Relaxed structures: InAlN2

In InAlN2, every N atom was replaced by P or Sb. Each began in the structure of InAlN2, and the atoms and the lattice relaxed within its symmetry.

InAlSb2 (Pmc21), relaxed in PBEsol:
{"group": "Pmc2_1", "cell": {"a": 4.466, "b": 7.724, "c": 7.349}, "sites": [["Al", "2b", 0.5, 0.1637, 0.4982], ["In", "2a", 0, 0.3302, 0.9956], ["Sb", "2a", 0, 0.3223, 0.6117], ["Sb", "2b", 0.5, 0.1552, 0.1345]]}
